PdFe4Co4Ni (P4mm)

This crystal was built from MnFe4Pt4Ni (P4mm; itself made from FePt by substitution) by replacing Pt by Co, then replacing Mn by Pd.

We optimised the atoms and lattice with plane-wave PBEsol in VASP, keeping the symmetry. For comparison we relaxed it with the machine-learned potential SevenNet-l3i5.

Computing times, on virtual CPUs of a shared Intel Xeon server
Method | k-points | One run
PBEsol (VASP) | 12×12×2 | not given
SevenNet-l3i5 | n/a | under 1 s on 1 CPU
PBEsol+DMFT (w2dynamics) | 12×12×2 | 34 min on 16 CPUs
One run is the wall time to compute the 10-atom cell from scratch, at fixed geometry with those k-points, plus any analysis of its bands, orbitals and charges, which differs between methods. DMFT's k-points and times are for primitive cells, which can have fewer atoms, and one run covers its bands and all the iterations of its loop.

The cell's proportions changed by 40% as it relaxed. Optical values are for the mean permittivity over polarisations, from direct transitions, broadened by 0.1 eV or more, and lack excitons, local fields and phonons. They have a k-mesh of their own (16×16×4), which can leave them a few per cent off. Free electrons have Gaussian fillings of 0.2 eV here, and an assumed damping of 0.1 eV. In tests on known metals, the reflectance of orange or red light was typically 5 points off, but up to 30 in coloured ones such as copper and gold. In tests on known crystals, the index and extinction at 193 nm were typically 0.1 off, and at times 0.6. The density of states is a broadened average over interpolated bands, and can be 20% or more from the value at the Fermi level itself. The spins were started parallel, and another order may lie lower.

Formation energy (eV/atom): PBEsol gives −0.010, SevenNet-l3i5 gives −0.063
Spin moment per atom (μB): PBEsol gives 1.87
Volume per atom (Å³): PBEsol gives 11.31, SevenNet-l3i5 gives 12.02
Reflectance at 589 nm (%): PBEsol gives 61.4
Refractive index at 589 nm: PBEsol gives 3.43
Extinction coefficient at 193 nm: PBEsol gives 1.82
Bulk modulus (GPa): SevenNet-l3i5 gives 203
Density of states at E_F (states/eV per atom): PBEsol gives 0.67

It has no band gap in PBEsol, and the states at the Fermi level are mainly Fe d and Co d. Dynamical mean-field theory (PBEsol+DMFT in w2dynamics; U = 7.3 eV and J = 0.88 eV on Co d; U = 6.6 eV and J = 0.82 eV on Fe d; U = 8.5 eV and J = 0.93 eV on Ni d; U = 5.1 eV and J = 0.7 eV on Pd d) describes the paramagnet at 600 K. Such results depend on U and J. The paramagnet is a bad metal, in which d electrons of Fe scatter too strongly to form quasiparticles, so it has no mass enhancement. It has unscreened d moments of up to 2.4 μB.

At 0 K, SevenNet-l3i5 finds no imaginary vibration in a supercell of 40 atoms.

data_PdFe4Co4Ni
_symmetry_space_group_name_H-M 'P4mm'
_symmetry_Int_Tables_number 99
_cell_length_a 2.81
_cell_length_b 2.81
_cell_length_c 14.328
_cell_angle_alpha 90
_cell_angle_beta 90
_cell_angle_gamma 90
loop_
_atom_site_label
_atom_site_fract_x
_atom_site_fract_y
_atom_site_fract_z
Pd1 0 0 0.0005
Fe1 0 0 0.2072
Fe2 0 0 0.4025
Fe3 0 0 0.5975
Fe4 0 0 0.7931
Ni1 0.5 0.5 0.1181
Co1 0.5 0.5 0.3051
Co2 0.5 0.5 0.4998
Co3 0.5 0.5 0.6933
Co4 0.5 0.5 0.8829